Relaxed structures: NbRh

Films of NbRh with (101) faces were cut to different thicknesses. Each has the bulk's composition, and bare surfaces. The in-plane lattice was held at the bulk's, and all atoms relaxed.

NbRh (P4/mmm), relaxed in r2SCAN+D3(BJ):
{"group": "P4/mmm", "cell": {"a": 2.837, "c": 3.829}, "sites": [["Nb", "1a", 0, 0, 0], ["Rh", "1d", 0.5, 0.5, 0.5]]}

The (101) surface of NbRh (P4/mmm), 4.6 Å film, relaxed in r2SCAN (doubtful: the cells may differ in a second way, such as a distortion that only some of them made, so their differences needn't come from the stated change):
4
Lattice="4.7868 0 0 0 2.8517 0 0 0 15.2757" pbc="T T F"
Rh 1.048 1.426 6.313
Nb 3.441 0 6.745
Nb 1.048 0 8.53
Rh 3.441 1.426 8.963

The (101) surface of NbRh (P4/mmm), 4.6 Å film, relaxed in PBEsol (doubtful: the cells may differ in a second way, such as a distortion that only some of them made, so their differences needn't come from the stated change):
4
Lattice="4.7585 0 0 0 2.8316 0 0 0 15.2757" pbc="T T F"
Rh 1.042 1.416 6.316
Nb 3.421 0 6.752
Nb 1.042 0 8.524
Rh 3.421 1.416 8.96

The (101) surface of NbRh (P4/mmm), 4.6 Å film, relaxed in r2SCAN+D3(BJ) (doubtful: the cells may differ in a second way, such as a distortion that only some of them made, so their differences needn't come from the stated change):
4
Lattice="4.7664 0 0 0 2.8361 0 0 0 15.2757" pbc="T T F"
Rh 1.044 1.418 6.306
Nb 3.427 0 6.742
Nb 1.044 0 8.533
Rh 3.427 1.418 8.97

The (101) surface of NbRh (P4/mmm), 6.8 Å film, relaxed in r2SCAN:
6
Lattice="4.7868 0 0 0 2.8517 0 0 0 17.5514" pbc="T T F"
Nb 3.101 0 6.584
Rh 0.703 1.426 6.558
Nb 1.397 0 8.776
Rh 3.791 1.426 8.776
Nb 4.481 0 10.968
Rh 2.092 1.426 10.993

The (101) surface of NbRh (P4/mmm), 6.8 Å film, relaxed in PBEsol:
6
Lattice="4.7585 0 0 0 2.8316 0 0 0 17.5514" pbc="T T F"
Nb 3.08 0 6.591
Rh 0.701 1.416 6.572
Nb 1.389 0 8.776
Rh 3.768 1.416 8.776
Nb 4.457 0 10.961
Rh 2.077 1.416 10.979

The (101) surface of NbRh (P4/mmm), 6.8 Å film, relaxed in r2SCAN+D3(BJ):
6
Lattice="4.7664 0 0 0 2.8361 0 0 0 17.5514" pbc="T T F"
Nb 3.089 0 6.577
Rh 0.701 1.418 6.556
Nb 1.392 0 8.776
Rh 3.775 1.418 8.776
Nb 4.46 0 10.974
Rh 2.082 1.418 10.995

The (101) surface of NbRh (P4/mmm), 9.1 Å film, relaxed in r2SCAN:
8
Lattice="4.7868 0 0 0 2.8517 0 0 0 19.8271" pbc="T T F"
Nb 3.195 0 6.555
Rh 0.756 1.426 6.553
Nb 1.33 0 8.762
Rh 3.722 1.426 8.754
Nb 4.557 0 11.065
Rh 2.165 1.426 11.073
Nb 2.692 0 13.272
Rh 0.344 1.426 13.274

The (101) surface of NbRh (P4/mmm), 9.1 Å film, relaxed in PBEsol:
8
Lattice="4.7585 0 0 0 2.8316 0 0 0 19.8271" pbc="T T F"
Nb 3.152 0 6.579
Rh 0.737 1.416 6.572
Nb 1.323 0 8.765
Rh 3.702 1.416 8.768
Nb 4.529 0 11.062
Rh 2.15 1.416 11.059
Nb 2.7 0 13.248
Rh 0.357 1.416 13.255

The (101) surface of NbRh (P4/mmm), 9.1 Å film, relaxed in r2SCAN+D3(BJ):
8
Lattice="4.7664 0 0 0 2.8361 0 0 0 19.8271" pbc="T T F"
Nb 3.179 0 6.551
Rh 0.753 1.418 6.557
Nb 1.327 0 8.77
Rh 3.707 1.418 8.755
Nb 4.535 0 11.057
Rh 2.155 1.418 11.072
Nb 2.683 0 13.276
Rh 0.342 1.418 13.27

The (101) surface of NbRh (P4/mmm), 11.4 Å film, relaxed in r2SCAN (doubtful: the cells may differ in a second way, such as a distortion that only some of them made, so their differences needn't come from the stated change):
10
Lattice="4.7868 0 0 0 2.8517 0 0 0 22.1028" pbc="T T F"
Nb 3.705 0 6.396
Rh 1.315 1.426 6.638
Rh 3.676 1.426 8.624
Nb 1.299 0 8.87
Nb 4.49 0 11.051
Rh 2.096 1.426 11.051
Nb 2.893 0 13.233
Rh 0.516 1.426 13.479
Rh 2.878 1.426 15.465
Nb 0.488 0 15.707

The (101) surface of NbRh (P4/mmm), 11.4 Å film, relaxed in PBEsol (doubtful: the cells may differ in a second way, such as a distortion that only some of them made, so their differences needn't come from the stated change):
10
Lattice="4.7585 0 0 0 2.8316 0 0 0 22.1028" pbc="T T F"
Nb 3.721 0 6.43
Rh 1.347 1.416 6.656
Rh 3.659 1.416 8.651
Nb 1.295 0 8.879
Nb 4.463 0 11.051
Rh 2.084 1.416 11.051
Nb 2.873 0 13.224
Rh 0.509 1.416 13.452
Rh 2.82 1.416 15.447
Nb 0.446 0 15.673

The (101) surface of NbRh (P4/mmm), 11.4 Å film, relaxed in r2SCAN+D3(BJ) (doubtful: the cells may differ in a second way, such as a distortion that only some of them made, so their differences needn't come from the stated change):
10
Lattice="4.7664 0 0 0 2.8361 0 0 0 22.1028" pbc="T T F"
Nb 3.689 0 6.399
Rh 1.309 1.418 6.644
Rh 3.661 1.418 8.632
Nb 1.292 0 8.876
Nb 4.47 0 11.051
Rh 2.087 1.418 11.051
Nb 2.882 0 13.226
Rh 0.514 1.418 13.471
Rh 2.866 1.418 15.459
Nb 0.486 0 15.704
